Crystal record: LaCoGa6 (P4/mmm)

The starting structure is a calculated one from the Open Quantum Materials Database.

Method
r2SCAN: meta-GGA DFT (our DFT code), gave the structure
HSE06: hybrid DFT (our DFT code), relaxed for itself
PBEsol: plane-wave DFT (our DFT code), relaxed for itself

Computing times, on virtual CPUs of a shared AMD EPYC server
Method | k-points | One run
r2SCAN (our DFT code) | 8×8×4 | 46 s on 1 CPU
r2SCAN (VASP) | 8×8×4 | not given
PBEsol (our DFT code) | 8×8×4 | 34 s on 1 CPU
r2SCAN+SOC (VASP) | 8×8×4 | not given
r2SCAN (our DFT code, second run) | 8×8×4 | 99 s on 2 CPUs
HSE03 (our DFT code) | 7×7×3 | 31 s on 4 CPUs
HSE06 (our DFT code) | 7×7×3 | 49 s on 4 CPUs
PBEsol+DMFT (w2dynamics) | 8×8×4 | not given
One run is the wall time to compute the 8-atom cell from scratch, at fixed geometry with those k-points, plus any analysis of its bands, orbitals and charges, which differs between methods. DMFT's k-points and times are for primitive cells, which can have fewer atoms, and one run covers its bands and all the iterations of its loop.

The properties listed below are for a state with no moment on Co. HSE06 tends to make a metal's bands too wide and its moments too large, so a GGA is often nearer to measurement. The density of states is a broadened average over interpolated bands, and can be 20% or more from the value at the Fermi level itself.

Structure
data_LaCoGa6
_symmetry_space_group_name_H-M 'P4/mmm'
_symmetry_Int_Tables_number 123
_cell_length_a 4.23
_cell_length_b 4.23
_cell_length_c 8.008
_cell_angle_alpha 90
_cell_angle_beta 90
_cell_angle_gamma 90
loop_
_atom_site_label
_atom_site_fract_x
_atom_site_fract_y
_atom_site_fract_z
Co1 0 0 0.5
Ga1 0.5 0.5 0.1516
Ga2 0 0.5 0.3408
La1 0 0 0

Properties
Formation energy (eV/atom): r2SCAN gives −0.433, HSE06 gives −0.402, PBEsol gives −0.455
Volume per atom (Å³): r2SCAN gives 17.91, HSE06 gives 18.00, PBEsol gives 17.56
Bulk modulus (GPa): r2SCAN gives 92, HSE06 gives 91, PBEsol gives 94
Density of states at E_F (states/eV per atom): r2SCAN gives 0.38, HSE06 gives 0.30, PBEsol gives 0.40
Shear modulus (GPa): r2SCAN gives 46, PBEsol gives 48
Debye temperature from elasticity (K): r2SCAN gives 323, PBEsol gives 328

It has no band gap in r2SCAN, and the states at the Fermi level are mainly Ga p and Co d. It has none in HSE03 or HSE06 either. Dynamical mean-field theory (PBEsol+DMFT in w2dynamics; U = 7.3 eV and J = 0.88 eV on Co d; no 4f states) describes the paramagnet at 600 K. Such results depend on U and J. The paramagnet is a Fermi liquid. It has a mass enhancement of 1.2 and no large unscreened d moment.

Stability
At 0 K, PBEsol finds no imaginary vibration at the zone centre, though the machine-learned potential PET-OMat-S finds a vibration that is very soft or unstable.